Monoclinic In4Ga4As3Sb5 from first principles

The starting structure is that of InGaSb2 (P-4m2), with 3/8 of the Sb replaced by As in one ordered arrangement.

Structure relaxed by r2SCAN in our DFT code. Relaxed separately: PBEsol (our DFT code) and the machine-learned potential PET-OMat-S.

Computing times, on virtual CPUs of a shared AMD EPYC server
Method | k-points | One run
r2SCAN (our DFT code) | 3×3×4 | 88 s on 2 CPUs
r2SCAN (VASP) | 3×3×4 | not given
PBEsol (our DFT code) | 3×3×4 | 1.7 min on 1 CPU
r2SCAN+D3(BJ)-ATM (our DFT code) | 3×3×4 | 55 s on 2 CPUs
MS-B86bl (VASP) | 3×3×4 | not given
HSE06 (our DFT code) | 2×2×2 | 83 s on 2 CPUs
PET-OMat-S | n/a | under 1 s on 1 CPU
One run is the wall time to compute the 16-atom cell from scratch, at fixed geometry with those k-points, plus any analysis of its bands, orbitals and charges, which differs between methods. Semilocal runs correct the energies, forces and stresses of HSE06 (our DFT code) for a coarse k-mesh, and a single run's time leaves them out.

The hardness isn't simulated, but is estimated as 0.151 times the shear modulus, by Teter's empirical rule. In tests on known covalent crystals, that was typically within 20% of the measured hardness, and at times 50% off. It leaves out the hardening of real samples by alloying, dopants and other defects.

data_In4Ga4As3Sb5
_symmetry_space_group_name_H-M 'Cm'
_symmetry_Int_Tables_number 8
_cell_length_a 17.434
_cell_length_b 8.723
_cell_length_c 6.199
_cell_angle_alpha 90
_cell_angle_beta 90.01
_cell_angle_gamma 90
loop_
_atom_site_label
_atom_site_fract_x
_atom_site_fract_y
_atom_site_fract_z
Ga1 0.257 0.2503 0.0118
Ga2 0.4936 0.2388 0.9966
As1 0.3771 0.2448 0.231
As2 0.4949 0 0.7703
In1 0.8763 0 0.4659
In2 0.1239 0 0.5004
In3 0.3795 0 0.4899
In4 0.6191 0 0.5282
Sb1 0.7548 0 0.7663
Sb2 0.9957 0 0.7673
Sb3 0.1237 0.2566 0.2324
Sb4 0.2531 0 0.7682

Formation energy (eV/atom): r2SCAN gives −0.271, PBEsol gives −0.126, PET-OMat-S gives −0.159
Bulk modulus (GPa): PBEsol gives 51, PET-OMat-S gives 44
Vickers hardness estimate (GPa): PBEsol gives 4.0, PET-OMat-S gives 3.8
Shear modulus (GPa): PBEsol gives 27, PET-OMat-S gives 25

At 0 K, PBEsol finds no imaginary vibration at the zone centre.